Orthorhombic Ti4AgAl3 from first principles

Ti4AgAl3 was derived from Sc4AgAl3 (Pmmm) by replacing Sc by Ti.

How was it computed?
The geometry is from r2SCAN (our DFT code, 500 eV cutoff) under symmetry constraints. Values from the hybrid HSE06 (our DFT code) follow a separate relaxation.

Computing times, on virtual CPUs of a shared AMD EPYC server
Method | k-points | One run
r2SCAN (our DFT code) | 11×8×4 | 58 s on 1 CPU
TPSS (VASP) | 11×8×4 | not given
HSE06 (our DFT code) | 9×7×3 | 73 s on 2 CPUs
One run is the wall time to compute the 8-atom cell from scratch, at fixed geometry with those k-points, plus any analysis of its bands, orbitals and charges, which differs between methods.

The cell's proportions changed by 47% as it relaxed. The resistivity is only the part that phonons cause in a perfect, ordered crystal, by the Boltzmann equation with harmonic phonons and no thermal expansion. In tests, half of 74 compounds measured 1.1 to 2 times r2SCAN's value, or 1.2 to 2.1 times PBEsol's, in part from their defects. A quarter measured more, carbides often several times as much, and a few about a third less than was computed. The mean over directions is the inverse of the mean conductivity, and is near a polycrystal's value. HSE06 tends to make a metal's bands too wide and its moments too large, so a GGA is often nearer to measurement.

Where are the atoms?
The crystal is orthorhombic (Pmmm). Its primitive cell in JSON:
{"lattice_angstrom": [[4.1287, 0.0, 0.0], [0.0, 3.9608, 0.0], [0.0, 0.0, 7.9425]], "species": ["Al", "Al", "Al", "Ti", "Ti", "Ti", "Ti", "Ag"], "fractional": [[0.5, 0.5, 0.5], [0.5, 0.0, 0.2485], [0.5, 0.0, 0.7515], [0.0, 0.0, 0.0], [0.0, 0.0, 0.5], [0.0, 0.5, 0.2559], [0.0, 0.5, 0.7441], [0.5, 0.5, 0.0]]}

What does the calculation predict?
Property | Method and value
Formation energy (eV/atom) | r2SCAN gives −0.310, HSE06 gives −0.288
Volume per atom (Å³) | r2SCAN gives 16.24, HSE06 gives 16.23
Resistivity from phonons at 300 K (mean over directions), in μΩ cm | r2SCAN gives 29.1

It has no band gap in r2SCAN, and the states at the Fermi level are mainly Ti d. It has none in HSE06 either.

What is known of its stability?
At 0 K, r2SCAN finds no imaginary vibration in a supercell of 144 atoms.